Crystal record: BaPdSn (P213)

The starting structure is a calculated one from the Open Quantum Materials Database.

PBEsol: plane-wave DFT (our DFT code), gave the structure
HSE06: hybrid DFT (our DFT code), at the PBEsol geometry
SevenNet-0: machine-learned potential, relaxed for itself
r2SCAN: meta-GGA DFT (VASP), at the PBEsol geometry

Computing times, on virtual CPUs of a shared AMD EPYC server
Method | k-points | One run
PBEsol (our DFT code) | 4×4×4 | 32 s on 1 CPU
r2SCAN (VASP) | 4×4×4 | not given
HSE06 (our DFT code) | 4×4×4 | 58 s on 6 CPUs
HISS (our DFT code) | 4×4×4 | 64 s on 6 CPUs
SevenNet-0 | n/a | under 1 s on 1 CPU
One run is the wall time to compute the 12-atom cell from scratch, at fixed geometry with those k-points, plus any analysis of its bands, orbitals and charges, which differs between methods.

HSE06 tends to make a metal's bands too wide and its moments too large, so a GGA is often nearer to measurement. The density of states is a broadened average over interpolated bands, and can be 20% or more from the value at the Fermi level itself.

The crystal is cubic, P213 (No. 198), with a = 7.078 Å. Its sites are Pd 4a (0.170, 0.330, 0.670); Sn 4a (0.412, 0.412, 0.412); Ba 4a (0.099, 0.099, 0.099).

At 0 K, PBEsol finds no imaginary vibration at the zone centre.

Formation energy (eV/atom): PBEsol gives −0.750, SevenNet-0 gives −0.756
Volume per atom (Å³): PBEsol gives 29.55, SevenNet-0 gives 31.40
Bulk modulus (GPa): PBEsol gives 51, SevenNet-0 gives 39
Density of states within 0.4 eV of E_F (states/eV per atom): PBEsol gives 0.38, HSE06 gives 0.27, r2SCAN gives 0.33
Shear modulus (GPa): PBEsol gives 15, SevenNet-0 gives 5
Debye temperature from elasticity (K): PBEsol gives 163, SevenNet-0 gives 91
Highest phonon at Γ (cm⁻¹): PBEsol gives 213, SevenNet-0 gives 169

It has no band gap in PBEsol. It has none in HSE06 or HISS either.